Crystal record: Sn5STe4 (R3m)

The starting structure is a calculated one, made by putting other elements into a structure from the Materials Project or the Crystallography Open Database and relaxing it with the learned potential PET-OMat.

We optimised the atoms and lattice with plane-wave PBEsol in VASP, keeping the symmetry. For comparison we relaxed it with the machine-learned potential SevenNet-l3i5 and r2SCAN (VASP).

Computing times, on virtual CPUs of a shared Intel Xeon server
Method | k-points | One run
PBEsol (VASP) | 6×6×6 | 3.4 min on 2 CPUs
r2SCAN (VASP) | 6×6×6 | 2.6 min on 6 CPUs
MGGAC (VASP) | 6×6×6 | 5.2 min on 2 CPUs
HSEsol (VASP) | 4×4×4 | 26 min on 16 CPUs
HSE06 (VASP) | 4×4×4 | 25 min on 16 CPUs
SevenNet-l3i5 | n/a | under 1 s on 1 CPU
One run is the wall time to compute the 10-atom cell from scratch, at fixed geometry with those k-points, plus any analysis of its bands, orbitals and charges, which differs between methods.

The relaxed crystal lies within 0.1 Å of the higher symmetry R-3m. In a test of crystals so near a higher symmetry, about one in twenty had stopped over 1 meV per atom short of its minimum. Spin-orbit coupling is left out of the properties listed below, though the crystal holds Te. The formation energy's elemental references include the S8 molecule.

data_Sn5STe4
_symmetry_space_group_name_H-M 'R3m'
_symmetry_Int_Tables_number 160
_cell_length_a 4.376
_cell_length_b 4.376
_cell_length_c 53.183
_cell_angle_alpha 90
_cell_angle_beta 90
_cell_angle_gamma 120
loop_
_atom_site_label
_atom_site_fract_x
_atom_site_fract_y
_atom_site_fract_z
S1 0 0 0.6925
Sn1 0 0 0.9991
Sn2 0 0 0.1931
Sn3 0 0 0.387
Sn4 0 0 0.596
Sn5 0 0 0.7901
Te1 0 0 0.0881
Te2 0 0 0.2971
Te3 0 0 0.4913
Te4 0 0 0.894

Property | Method and value
Band gap (eV) | PBEsol gives 0.00, r2SCAN gives 0.35
Formation energy (eV/atom) | PBEsol gives −0.316, SevenNet-l3i5 gives −0.308, r2SCAN gives −0.281
Volume per atom (Å³) | PBEsol gives 29.40, SevenNet-l3i5 gives 31.40, r2SCAN gives 31.20
Bulk modulus (GPa) | SevenNet-l3i5 gives 34

It has no band gap in PBEsol.

At 0 K, SevenNet-l3i5 finds no imaginary vibration in a supercell of 40 atoms.